Relaxed structures: TiSi2

The crystal structure of TiSi2 was changed from Fddd to AlB2 type, fluorite or Immm. The composition was held, and the atoms and the lattice relaxed within each structure's symmetry.

TiSi2 (Immm), relaxed in PBEsol (VASP):
{"group": "Immm", "cell": {"a": 2.931, "b": 3.391, "c": 8.339}, "sites": [["Si", "4i", 0, 0, 0.3305], ["Ti", "2a", 0, 0, 0]]}
